Relaxed structures: Al2Cu

The amount of Mg in Al2Cu was varied, by putting it in place of one Cu atom in cells of 48, 24 and 12 atoms. In each cell the atoms and the lattice relaxed.

Mg substituting for Cu in Al2Cu (I4/mcm), 6.25% Mg, relaxed in r2SCAN (our DFT code):
{"group": "I422", "cell": {"a": 12.116, "c": 9.582}, "sites": [["Al", "16k", 0.0777, 0.1709, 0.6245], ["Al", "16k", 0.0798, 0.3298, 0.3749], ["Al", "16k", 0.08, 0.3305, 0.8755], ["Al", "16k", 0.0829, 0.1797, 0.1332], ["Cu", "2b", 0, 0, 0.5], ["Cu", "4c", 0, 0.5, 0], ["Cu", "4d", 0, 0.5, 0.25], ["Cu", "4e", 0, 0, 0.2503], ["Cu", "8g", 0.249, 0.249, 0.5], ["Cu", "8j", 0.2477, 0.2523, 0.75], ["Mg", "2a", 0, 0, 0]]}

Mg substituting for Cu in Al2Cu (I4/mcm), 6.25% Mg, relaxed in PBEsol (our DFT code):
{"group": "I422", "cell": {"a": 12.12, "c": 9.608}, "sites": [["Al", "16k", 0.0778, 0.1709, 0.6245], ["Al", "16k", 0.0795, 0.3297, 0.375], ["Al", "16k", 0.0801, 0.3303, 0.8756], ["Al", "16k", 0.0828, 0.1798, 0.1329], ["Cu", "2b", 0, 0, 0.5], ["Cu", "4c", 0, 0.5, 0], ["Cu", "4d", 0, 0.5, 0.25], ["Cu", "4e", 0, 0, 0.2507], ["Cu", "8g", 0.2489, 0.2489, 0.5], ["Cu", "8j", 0.248, 0.252, 0.75], ["Mg", "2a", 0, 0, 0]]}

Mg substituting for Cu in Al2Cu (I4/mcm), 12.5% Mg, relaxed in r2SCAN (our DFT code):
{"group": "I422", "cell": {"a": 8.574, "c": 9.741}, "sites": [["Al", "16k", 0.0873, 0.2496, 0.3745], ["Al", "16k", 0.0974, 0.2609, 0.8677], ["Cu", "2b", 0, 0, 0.5], ["Cu", "4c", 0, 0.5, 0], ["Cu", "4d", 0, 0.5, 0.25], ["Cu", "4e", 0, 0, 0.2496], ["Mg", "2a", 0, 0, 0]]}

Mg substituting for Cu in Al2Cu (I4/mcm), 12.5% Mg, relaxed in PBEsol (our DFT code):
{"group": "I422", "cell": {"a": 8.564, "c": 9.807}, "sites": [["Al", "16k", 0.088, 0.2501, 0.375], ["Al", "16k", 0.0966, 0.2608, 0.8673], ["Cu", "2b", 0, 0, 0.5], ["Cu", "4c", 0, 0.5, 0], ["Cu", "4d", 0, 0.5, 0.25], ["Cu", "4e", 0, 0, 0.2504], ["Mg", "2a", 0, 0, 0]]}

Mg substituting for Cu in Al2Cu (I4/mcm), 25% Mg, relaxed in r2SCAN (our DFT code):
{"group": "P422", "cell": {"a": 6.142, "c": 4.92}, "sites": [["Al", "8p", 0.1667, 0.3566, 0.2629], ["Cu", "1b", 0, 0, 0.5], ["Cu", "1c", 0.5, 0.5, 0], ["Cu", "1d", 0.5, 0.5, 0.5], ["Mg", "1a", 0, 0, 0]]}

Mg substituting for Cu in Al2Cu (I4/mcm), 25% Mg, relaxed in PBEsol (our DFT code):
{"group": "P422", "cell": {"a": 6.145, "c": 4.931}, "sites": [["Al", "8p", 0.1667, 0.3566, 0.2627], ["Cu", "1b", 0, 0, 0.5], ["Cu", "1c", 0.5, 0.5, 0], ["Cu", "1d", 0.5, 0.5, 0.5], ["Mg", "1a", 0, 0, 0]]}

Mg substituting for Cu in Al2Cu (I4/mcm), 25% Mg, relaxed in LDA (GPAW):
{"group": "P422", "cell": {"a": 6.092, "c": 4.89}, "sites": [["Al", "8p", 0.1668, 0.3564, 0.2629], ["Cu", "1b", 0, 0, 0.5], ["Cu", "1c", 0.5, 0.5, 0], ["Cu", "1d", 0.5, 0.5, 0.5], ["Mg", "1a", 0, 0, 0]]}
